Hexagonal MgZrPd from first principles

The starting structure is a calculated one from the Open Quantum Materials Database.

Our DFT code relaxed the cell in PBEsol, with our DFT code's soft PAW datasets, plane waves to 420 eV, Gaussian smearing of 0.1 eV. A copy was also relaxed with the hybrid HSE06 (our DFT code), the machine-learned potential SevenNet-l3i5 and MS0 (VASP).

Computing times, on virtual CPUs of a shared AMD EPYC server
Method | k-points | One run
PBEsol (our DFT code) | 5×5×10 | 31 s on 1 CPU
MS0 (VASP) | 5×5×10 | not given
r2SCAN (our DFT code) | 5×5×10 | 34 s on 1 CPU
HSE06 (our DFT code) | 5×5×10 | 54 s on 8 CPUs
SevenNet-l3i5 | n/a | under 1 s on 1 CPU
One run is the wall time to compute the 9-atom cell from scratch, at fixed geometry with those k-points, plus any analysis of its bands, orbitals and charges, which differs between methods.

HSE06 tends to make a metal's bands too wide and its moments too large, so a GGA is often nearer to measurement. MS0 is the first meta-GGA “made simple”. The density of states is a broadened average over interpolated bands, and can be 20% or more from the value at the Fermi level itself.

Property | PBEsol | HSE06 | SevenNet-l3i5 | MS0
Formation energy (eV/atom) | −0.445 | −0.519 | −0.506 | −0.537
Volume per atom (Å³) | 18.52 | 18.93 | 19.26 | 18.87
Bulk modulus (GPa) | 110 | 108 | 103 | n/a
Density of states at E_F (states/eV per atom) | 0.84 | 0.67 | n/a | 0.83
Shear modulus (GPa) | 27 | 24 | 12 | n/a
Debye temperature from elasticity (K) | 257 | 244 | 170 | n/a
Highest phonon at Γ (cm⁻¹) | 321 | 322 | 270 | n/a

It has no band gap in PBEsol. It has none in HSE06 either. The force field EAM has no result, as it relaxes the parent to another structure.

At 0 K, PBEsol finds no imaginary vibration at the zone centre, though SevenNet-l3i5 finds it unstable, with imaginary vibration in a supercell of 18 atoms (down to 48i cm⁻¹).

{"space_group": "P-62m (No. 189)", "abc_angstrom": [7.39, 7.39, 3.524], "angles": [90, 90, 120], "sites": [["Mg", "3f", 0, 0.7425, 0], ["Zr", "3g", 0, 0.4076, 0.5], ["Pd", "1b", 0, 0, 0.5], ["Pd", "2c", 0.3333, 0.6667, 0]]}